Relaxed structures: BaNiO3

In BaNiO3, one Ni atom in 6 was replaced by Ti, V or Ru. All runs used one cell of 30 atoms, in which the atoms and the lattice relaxed.

Ti substituting for Ni in BaNiO3 (P63mc), 1 in 6, relaxed in PBEsol:
{"group": "R3", "cell": {"a": 9.731, "c": 14.391}, "sites": [["Ba", "9b", 0.0014, 0.6632, 0.831], ["Ba", "9b", 0.0049, 0.3348, 0.3414], ["Ni", "3a", 0, 0, 0.0872], ["Ni", "3a", 0, 0, 0.2537], ["Ni", "3a", 0, 0, 0.4196], ["Ni", "3a", 0, 0, 0.5855], ["Ni", "3a", 0, 0, 0.752], ["O", "9b", 0.0003, 0.8531, 0.6686], ["O", "9b", 0.0003, 0.8467, 0.0073], ["O", "9b", 0.0005, 0.1479, 0.5025], ["O", "9b", 0.1472, 0.0003, 0.1706], ["O", "9b", 0.1479, 0.1474, 0.3367], ["O", "9b", 0.1537, 0.0003, 0.8319], ["Ti", "3a", 0, 0, 0.9196]]}

V substituting for Ni in BaNiO3 (P63mc), 1 in 6, spin-polarized, relaxed in PBEsol:
{"group": "R3", "cell": {"a": 9.711, "c": 14.347}, "sites": [["Ba", "9b", 0, 0.6615, 0.8277], ["Ba", "9b", 0.0044, 0.3351, 0.3333], ["Ni", "3a", 0, 0, 0.0866], ["Ni", "3a", 0, 0, 0.2536], ["Ni", "3a", 0, 0, 0.4202], ["Ni", "3a", 0, 0, 0.5872], ["Ni", "3a", 0, 0, 0.7543], ["O", "9b", 0.0003, 0.1543, 0.843], ["O", "9b", 0.0005, 0.1483, 0.5034], ["O", "9b", 0.0009, 0.8504, 0.0057], ["O", "9b", 0.1479, 0.0004, 0.1704], ["O", "9b", 0.1482, 0.1479, 0.3369], ["O", "9b", 0.1499, 0.1499, 0.6694], ["V", "3a", 0, 0, 0.9166]]}

Ru substituting for Ni in BaNiO3 (P63mc), 1 in 6, spin-polarized, relaxed in PBEsol:
{"group": "P-1", "cell": {"a": 7.204, "b": 7.43, "c": 7.596, "alpha": 80.53, "beta": 82.03, "gamma": 83.15}, "sites": [["Ba", "2i", 0.0876, 0.7504, 0.4251], ["Ba", "2i", 0.25, 0.5746, 0.9136], ["Ba", "2i", 0.4211, 0.0841, 0.749], ["Ni", "1h", 0.5, 0.5, 0.5], ["Ni", "2i", 0.1721, 0.1708, 0.1702], ["Ni", "2i", 0.3353, 0.3353, 0.3354], ["O", "2i", 0.076, 0.9218, 0.768], ["O", "2i", 0.091, 0.2469, 0.94], ["O", "2i", 0.1015, 0.3963, 0.249], ["O", "2i", 0.2459, 0.9388, 0.0959], ["O", "2i", 0.2494, 0.1021, 0.3977], ["O", "2i", 0.2631, 0.4113, 0.5598], ["O", "2i", 0.4092, 0.2596, 0.1112], ["O", "2i", 0.4198, 0.5682, 0.2729], ["O", "2i", 0.4305, 0.7264, 0.5786], ["Ru", "1a", 0, 0, 0]]}
